Relaxed structures: Ge3Si

Shear strain was applied to Ge3Si between [0001] and [11-20]. The strain is the decrease of the right angle between them, in hundredths of a radian. Only the atoms relaxed in the strained cells.

Ge3Si (P3m1), +2.25% shear strain between [0001] and [11-20], relaxed in PBEsol (GPAW):
4
Lattice="0.0223 1.9798 -3.4292 0.0223 1.9798 3.4292 6.5271 0.0734 0" pbc="T T T"
Ge 0.403 1.975 -1.142
Ge 2.873 2.022 -1.143
Ge 3.725 2.019 1.142
Si 6.142 2.051 1.143

Ge3Si (P3m1), +4.5% shear strain between [0001] and [11-20], relaxed in PBEsol (GPAW):
4
Lattice="0.0445 1.9798 -3.4292 0.0445 1.9798 3.4292 6.5271 0.1469 0" pbc="T T T"
Ge 0.425 1.973 -1.142
Ge 2.895 2.061 -1.143
Ge 3.748 2.055 1.141
Si 6.165 2.124 1.143

Ge3Si (P3m1), +6.75% shear strain between [0001] and [11-20], relaxed in PBEsol (GPAW):
4
Lattice="0.0668 1.9798 -3.4292 0.0668 1.9798 3.4292 6.5271 0.2203 0" pbc="T T T"
Ge 0.448 1.971 -1.141
Ge 2.917 2.1 -1.143
Ge 3.77 2.092 1.141
Si 6.187 2.197 1.143
